Relaxed structures: MgZnSSe

Hydrostatic pressure was applied to MgZnSSe. The atoms and the lattice relaxed at each pressure.

MgZnSSe (P3m1), at 1.5 GPa, relaxed in r2SCAN (VASP):
{"group": "P3m1", "cell": {"a": 3.967, "c": 13.024}, "sites": [["Mg", "1a", 0, 0, 0.2551], ["Mg", "1c", "2/3", "1/3", 0.9842], ["S", "1b", "1/3", "2/3", 0.9247], ["S", "1c", "2/3", "1/3", 0.6935], ["Se", "1a", 0, 0, 0.4511], ["Se", "1c", "2/3", "1/3", 0.1795], ["Zn", "1b", "1/3", "2/3", 0.7464], ["Zn", "1c", "2/3", "1/3", 0.5155]]}

MgZnSSe (P3m1), at 1.5 GPa, relaxed in PBEsol (GPAW):
{"group": "P3m1", "cell": {"a": 3.948, "c": 13.012}, "sites": [["Mg", "1a", 0, 0, 0.2565], ["Mg", "1c", "2/3", "1/3", 0.9835], ["S", "1b", "1/3", "2/3", 0.9229], ["S", "1c", "2/3", "1/3", 0.6937], ["Se", "1a", 0, 0, 0.4527], ["Se", "1c", "2/3", "1/3", 0.1789], ["Zn", "1b", "1/3", "2/3", 0.7454], ["Zn", "1c", "2/3", "1/3", 0.5166]]}

MgZnSSe (P3m1), at 3 GPa, relaxed in r2SCAN (VASP):
{"group": "P3m1", "cell": {"a": 3.939, "c": 12.934}, "sites": [["Mg", "1a", 0, 0, 0.2552], ["Mg", "1c", "2/3", "1/3", 0.9842], ["S", "1b", "1/3", "2/3", 0.9249], ["S", "1c", "2/3", "1/3", 0.6937], ["Se", "1a", 0, 0, 0.4509], ["Se", "1c", "2/3", "1/3", 0.1793], ["Zn", "1b", "1/3", "2/3", 0.7463], ["Zn", "1c", "2/3", "1/3", 0.5155]]}

MgZnSSe (P3m1), at 3 GPa, relaxed in PBEsol (GPAW):
{"group": "P3m1", "cell": {"a": 3.918, "c": 12.928}, "sites": [["Mg", "1a", 0, 0, 0.2567], ["Mg", "1c", "2/3", "1/3", 0.9837], ["S", "1b", "1/3", "2/3", 0.9229], ["S", "1c", "2/3", "1/3", 0.6938], ["Se", "1a", 0, 0, 0.4525], ["Se", "1c", "2/3", "1/3", 0.1787], ["Zn", "1b", "1/3", "2/3", 0.7453], ["Zn", "1c", "2/3", "1/3", 0.5166]]}

MgZnSSe (P3m1), at 6 GPa, relaxed in r2SCAN (VASP):
{"group": "P3m1", "cell": {"a": 3.887, "c": 12.794}, "sites": [["Mg", "1a", 0, 0, 0.2556], ["Mg", "1c", "2/3", "1/3", 0.9844], ["S", "1b", "1/3", "2/3", 0.9247], ["S", "1c", "2/3", "1/3", 0.6939], ["Se", "1a", 0, 0, 0.4507], ["Se", "1c", "2/3", "1/3", 0.1789], ["Zn", "1b", "1/3", "2/3", 0.7459], ["Zn", "1c", "2/3", "1/3", 0.5158]]}

MgZnSSe (P3m1), at 6 GPa, relaxed in PBEsol (GPAW):
{"group": "P3m1", "cell": {"a": 3.866, "c": 12.784}, "sites": [["Mg", "1a", 0, 0, 0.257], ["Mg", "1c", "2/3", "1/3", 0.984], ["S", "1b", "1/3", "2/3", 0.923], ["S", "1c", "2/3", "1/3", 0.6939], ["Se", "1a", 0, 0, 0.452], ["Se", "1c", "2/3", "1/3", 0.1783], ["Zn", "1b", "1/3", "2/3", 0.7451], ["Zn", "1c", "2/3", "1/3", 0.5167]]}
